Relaxed structures: Sc6ZnSb2

One point defect at a time was put into Sc6ZnSb2: Sb vacancy; Zn-on-Sb antisite. The perfect cell has 27 atoms. Its lattice was held, and the atoms relaxed.

A neutral Sb vacancy in Sc6ZnSb2 (P-62m), 27-atom cell, relaxed in r2SCAN (VASP):
{"group": "R3", "cell": {"a": 13.423, "c": 11.773}, "sites": [["Sb", "3a", 0, 0, 0.1731], ["Sb", "3a", 0, 0, 0.8296], ["Sb", "9b", 0.0001, 0.6662, 0.833], ["Sc", "9b", 0.0709, 0.8653, 0.6725], ["Sc", "9b", 0.0712, 0.8666, 0.9994], ["Sc", "9b", 0.0744, 0.8638, 0.3277], ["Sc", "9b", 0.165, 0.417, 0.8309], ["Sc", "9b", 0.1655, 0.4142, 0.5042], ["Sc", "9b", 0.177, 0.4297, 0.1647], ["Zn", "9b", 0.0014, 0.3394, 0.9999]]}

A neutral Sb vacancy in Sc6ZnSb2 (P-62m), 27-atom cell, relaxed in PBEsol (VASP):
{"group": "R3", "cell": {"a": 13.33, "c": 11.508}, "sites": [["Sb", "3a", 0, 0, 0.1729], ["Sb", "3a", 0, 0, 0.8311], ["Sb", "9b", 0.0004, 0.6671, 0.1663], ["Sc", "9b", 0.0692, 0.8654, 0.6719], ["Sc", "9b", 0.0699, 0.8659, 0.0002], ["Sc", "9b", 0.0731, 0.8636, 0.3276], ["Sc", "9b", 0.1648, 0.4167, 0.8304], ["Sc", "9b", 0.1662, 0.4146, 0.5053], ["Sc", "9b", 0.1771, 0.4299, 0.164], ["Zn", "9b", 0.0012, 0.3403, 0.9997]]}

A neutral Zn-on-Sb antisite in Sc6ZnSb2 (P-62m), 27-atom cell, relaxed in r2SCAN (VASP):
{"group": "R3", "cell": {"a": 13.423, "c": 11.773}, "sites": [["Sb", "3a", 0, 0, 0.1714], ["Sb", "3a", 0, 0, 0.8291], ["Sb", "9b", 0.0025, 0.668, 0.8335], ["Sc", "9b", 0.0702, 0.8676, 0.6642], ["Sc", "9b", 0.0706, 0.8692, 0.9997], ["Sc", "9b", 0.0708, 0.8676, 0.3364], ["Sc", "9b", 0.1664, 0.4168, 0.8321], ["Sc", "9b", 0.1682, 0.4176, 0.5004], ["Sc", "9b", 0.1739, 0.4252, 0.167], ["Zn", "3a", 0, 0, 0.5001], ["Zn", "9b", 0.0002, 0.3318, 0.3333]]}

A neutral Zn-on-Sb antisite in Sc6ZnSb2 (P-62m), 27-atom cell, relaxed in PBEsol (VASP):
{"group": "R3", "cell": {"a": 13.33, "c": 11.508}, "sites": [["Sb", "3a", 0, 0, 0.1727], ["Sb", "3a", 0, 0, 0.828], ["Sb", "9b", 0.0026, 0.6681, 0.8335], ["Sc", "9b", 0.0691, 0.8665, 0.6641], ["Sc", "9b", 0.0693, 0.8686, 0.9998], ["Sc", "9b", 0.07, 0.8664, 0.3363], ["Sc", "9b", 0.1665, 0.417, 0.832], ["Sc", "9b", 0.1684, 0.4175, 0.5008], ["Sc", "9b", 0.1736, 0.4248, 0.1668], ["Zn", "3a", 0, 0, 0.4999], ["Zn", "9b", 0.0005, 0.332, 0.3333]]}
